Relaxed structures: MnCuZnAl

Hydrostatic pressure was applied to MnCuZnAl. The atoms and the lattice relaxed at each pressure.

MnCuZnAl (P4mm), at 4 GPa, spin-polarized, relaxed in PBE (Quantum ESPRESSO):
{"group": "P4mm", "cell": {"a": 2.735, "c": 6.841}, "sites": [["Al", "1b", 0.5, 0.5, 0.7503], ["Cu", "1a", 0, 0, 0.9985], ["Mn", "1a", 0, 0, 0.5033], ["Zn", "1b", 0.5, 0.5, 0.2479]]}

MnCuZnAl (P4mm), at 8 GPa, spin-polarized, relaxed in PBE (Quantum ESPRESSO):
{"group": "P4mm", "cell": {"a": 2.714, "c": 6.754}, "sites": [["Al", "1b", 0.5, 0.5, 0.7502], ["Cu", "1a", 0, 0, 0.999], ["Mn", "1a", 0, 0, 0.503], ["Zn", "1b", 0.5, 0.5, 0.2478]]}

MnCuZnAl (P4mm), at 12 GPa, spin-polarized, relaxed in PBE (Quantum ESPRESSO):
{"group": "P4mm", "cell": {"a": 2.7, "c": 6.655}, "sites": [["Al", "1b", 0.5, 0.5, 0.75], ["Cu", "1a", 0, 0, 0.9993], ["Mn", "1a", 0, 0, 0.5028], ["Zn", "1b", 0.5, 0.5, 0.2479]]}
